Relaxed structures: WMoRu5Ir

In WMoRu5Ir, every Ru atom was replaced by Co, Ni or Cu. Each began in the structure of WMoRu5Ir, and the atoms and the lattice relaxed within its symmetry.

WMoCo5Ir (Amm2), spin-polarized, relaxed in PBEsol (VASP):
{"group": "Amm2", "cell": {"a": 4.101, "b": 5.172, "c": 8.855}, "sites": [["Co", "2a", 0, 0, 0.8371], ["Co", "4d", 0, 0.2491, 0.5796], ["Co", "4e", 0.5, 0.2426, 0.9178], ["Ir", "2b", 0.5, 0, 0.1595], ["Mo", "2b", 0.5, 0, 0.6682], ["W", "2a", 0, 0, 0.3405]]}

WMoNi5Ir (Amm2), relaxed in PBEsol (VASP):
{"group": "Amm2", "cell": {"a": 4.239, "b": 5.137, "c": 8.86}, "sites": [["Ir", "2b", 0.5, 0, 0.1663], ["Mo", "2b", 0.5, 0, 0.6682], ["Ni", "2a", 0, 0, 0.8333], ["Ni", "4d", 0, 0.2396, 0.5794], ["Ni", "4e", 0.5, 0.2456, 0.9187], ["W", "2a", 0, 0, 0.336]]}

WMoCu5Ir (Amm2), relaxed in PBEsol (VASP):
{"group": "Amm2", "cell": {"a": 4.249, "b": 5.306, "c": 9.148}, "sites": [["Cu", "2a", 0, 0, 0.8436], ["Cu", "4d", 0, 0.2365, 0.5745], ["Cu", "4e", 0.5, 0.2414, 0.922], ["Ir", "2b", 0.5, 0, 0.1721], ["Mo", "2b", 0.5, 0, 0.671], ["W", "2a", 0, 0, 0.3204]]}

WMoNi5Ir (Amm2), held on the lattice of WMoRu5Ir, relaxed in r2SCAN (VASP):
{"group": "Amm2", "cell": {"a": 4.347, "b": 5.483, "c": 9.487}, "sites": [["Ir", "2b", 0.5, 0, 0.1728], ["Mo", "2b", 0.5, 0, 0.6709], ["Ni", "2a", 0, 0, 0.8271], ["Ni", "4d", 0, 0.2282, 0.5782], ["Ni", "4e", 0.5, 0.2461, 0.9194], ["W", "2a", 0, 0, 0.334]]}

WMoNi5Ir (Amm2), held on the lattice of WMoRu5Ir, relaxed in PBEsol (VASP):
{"group": "Amm2", "cell": {"a": 4.325, "b": 5.451, "c": 9.431}, "sites": [["Ir", "2b", 0.5, 0, 0.1718], ["Mo", "2b", 0.5, 0, 0.6703], ["Ni", "2a", 0, 0, 0.8276], ["Ni", "4d", 0, 0.2295, 0.5792], ["Ni", "4e", 0.5, 0.2467, 0.9189], ["W", "2a", 0, 0, 0.3341]]}
